Tetragonal Ni2SSe from first principles

This crystal was built from Fe2SSe (P4mm; itself made from FeSe by substitution) by replacing Fe by Ni.

The geometry is from rev-vdW-DF2 (VASP, 500 eV cutoff) under symmetry constraints. Values from LDA (GPAW) follow a separate relaxation.

Computing times, on virtual CPUs of a shared server
Method | k-points | One run
rev-vdW-DF2 (VASP) | 10×10×7 | not given
LDA (GPAW) | 10×10×7 | 12 min on 2 CPUs
r2SCAN (GPAW) | 10×10×7 | 32 min on 2 CPUs
One run is the wall time to compute the 4-atom cell from scratch, at fixed geometry with those k-points, plus any analysis of its bands, orbitals and charges, which differs between methods.

The density of states is a broadened average over interpolated bands, and can be 20% or more from the value at the Fermi level itself. The properties listed below are for a state with no moment on Ni. The formation energy's elemental references include the S8 molecule. The Fermi velocity is from interpolated bands, which at times puts it 10 to 20% too low.

Property | rev-vdW-DF2 | LDA
Formation energy (eV/atom) | −0.301 | −0.337
Volume per atom (Å³) | 17.02 | 15.69
Bulk modulus (GPa) | 37 | n/a
Density of states at E_F (states/eV per atom) | 1.17 | 1.15
Shear modulus (GPa) | 15 | n/a
Mean Fermi velocity (10⁵ m/s) | 3.2 | 3.2

It has no band gap in rev-vdW-DF2, and the states at the Fermi level are mainly Ni d. Local-orbital LDA in the program SIESTA disagrees on the bulk modulus, giving 72 GPa.

At 0 K, local-orbital LDA in the program SIESTA finds no imaginary vibration at the zone centre.

data_Ni2SSe
_symmetry_space_group_name_H-M 'P4mm'
_symmetry_Int_Tables_number 99
_cell_length_a 3.743
_cell_length_b 3.743
_cell_length_c 4.859
_cell_angle_alpha 90
_cell_angle_beta 90
_cell_angle_gamma 90
loop_
_atom_site_label
_atom_site_fract_x
_atom_site_fract_y
_atom_site_fract_z
S1 0.5 0.5 0.253
Ni1 0 0.5 0.0127
Se1 0 0 0.7216